Computed properties of Ba5Mg4In4 (C2/m)

The starting structure is a calculated one from the Alexandria database (agm005718155).

How was it computed?
We optimised the atoms and lattice with plane-wave r2SCAN in our DFT code, keeping the symmetry. We then ran the hybrid HSE06 (our DFT code) on the result. For comparison we relaxed it with PBEsol (our DFT code).

Computing times, on virtual CPUs of a shared Intel Xeon server
Method | k-points | One run
r2SCAN (our DFT code) | 7×7×7 | 2.2 min on 6 CPUs
r2SCAN (VASP) | 7×7×7 | not given
PBEsol (our DFT code) | 7×7×7 | 1.7 min on 2 CPUs
OFR2 (VASP) | 7×7×7 | not given
r2SCAN+SOC (our DFT code) | 7×7×7 | 6.7 min on 12 CPUs
HSE06 (our DFT code) | 7×7×7 | 4 min on 16 CPUs
One run is the wall time to compute the 13-atom cell from scratch, at fixed geometry with those k-points, plus any analysis of its bands, orbitals and charges, which differs between methods.

To within 0.02 Å, the relaxed crystal has the higher symmetry I4/m. In a test of crystals so near a higher symmetry, about one in twenty had stopped over 1 meV per atom short of its minimum. HSE06 tends to make a metal's bands too wide and its moments too large, so a GGA is often nearer to measurement. The density of states is a broadened average over interpolated bands, and can be 20% or more from the value at the Fermi level itself.

Where are the atoms?
data_Ba5Mg4In4
_symmetry_space_group_name_H-M 'C2/m'
_symmetry_Int_Tables_number 12
_cell_length_a 18.992
_cell_length_b 5.092
_cell_length_c 13.428
_cell_angle_alpha 90
_cell_angle_beta 134.99
_cell_angle_gamma 90
loop_
_atom_site_label
_atom_site_fract_x
_atom_site_fract_y
_atom_site_fract_z
Mg1 0.4388 0 0.3364
Mg2 0.1024 0 0.5413
In1 0.273 0 0.3176
In2 0.0447 0 0.7717
Ba1 0 0 0
Ba2 0.6404 0 0.3464
Ba3 0.706 0 0.0655

What does the calculation predict?
Property | Method and value
Formation energy (eV/atom) | r2SCAN gives −0.367, PBEsol gives −0.305
Volume per atom (Å³) | r2SCAN gives 35.32, PBEsol gives 33.72
Bulk modulus (GPa) | PBEsol gives 26
Density of states within 0.4 eV of E_F (states/eV per atom) | r2SCAN gives 0.77, HSE06 gives 0.70, PBEsol gives 0.82

It has no band gap in r2SCAN, and the states at the Fermi level are mainly In p. It has none in HSE06 either.

What is known of its stability?
At 0 K, PBEsol finds no imaginary vibration at the zone centre, though the machine-learned potential PET-OMAD-S finds it unstable, with imaginary vibration in a supercell of 26 atoms (down to 65i cm⁻¹).